Sr3SnS4 (Pm-3m)

This crystal was derived from Pb3SnS4 (Pmn21) by rearranging the Sn and Pb atoms into a pattern of space group Pm-3m, then replacing Pb by Sr.

PBEsol: plane-wave DFT (VASP), gave the structure
HSE06: hybrid DFT (VASP), at the PBEsol geometry
PET-MAD-S 1.6: machine-learned potential, relaxed for itself
TASK: meta-GGA DFT (VASP), at the PBEsol geometry

Computing times, on virtual CPUs of a shared Intel Xeon server
Method | k-points | One run
PBEsol (VASP) | 7×7×7 | not given
TASK (VASP) | 7×7×7 | not given
r2SCAN (GPAW) | 7×7×7 | 12 min on 8 CPUs
HSE06 (VASP) | 4×4×4 | not given
MN15 (VASP) | 3×3×3 | not given
PET-MAD-S 1.6 | n/a | under 1 s on 1 CPU
One run is the wall time to compute the 8-atom cell from scratch, at fixed geometry with those k-points, plus any analysis of its bands, orbitals and charges, which differs between methods. Semilocal runs correct the energies, forces and stresses of MN15 (VASP) for a coarse k-mesh, and a single run's time leaves them out.

A machine-learned potential finds that this structure, once disturbed, distorts and gains at least 17 meV per atom. The formation energy's elemental references include the S8 molecule. TASK is a meta-GGA for band gaps, whose exchange depends strongly on the kinetic energy density, with LDA correlation.

Band gap (eV): PBEsol gives 0.46, HSE06 gives 0.83, TASK gives 0.94
Formation energy (eV/atom): PBEsol gives −1.759, PET-MAD-S 1.6 gives −1.986
Volume per atom (Å³): PBEsol gives 25.98, PET-MAD-S 1.6 gives 26.92
Bulk modulus (GPa): PBEsol gives 55, PET-MAD-S 1.6 gives 53
Harmonic-mean electron mass (m_e): PBEsol gives 0.105, TASK gives 0.139
Harmonic-mean hole mass (m_e): PBEsol gives 0.05, TASK gives 0.08

In PBEsol the gap is direct; the valence edge is mainly Sn s and S p; the conduction edge is mainly Sn p.

At 0 K, PBEsol finds it unstable, with imaginary vibration at the zone centre (down to 107i cm⁻¹).

The crystal is cubic (Pm-3m). Its primitive cell in extended XYZ format, in Å:
8
Lattice="0 5.9234 0 0 0 5.9234 5.9228 0 0" pbc="T T T"
S 0 1.328 2.909
S 0 4.289 5.871
S 2.961 4.289 2.909
S 2.961 1.328 5.871
Sn 0 4.289 2.909
Sr 0 1.328 5.871
Sr 2.961 1.328 2.909
Sr 2.961 4.289 5.871

Sr has 6 S at 2.96 Å; Sn has 6 S at 2.96 Å.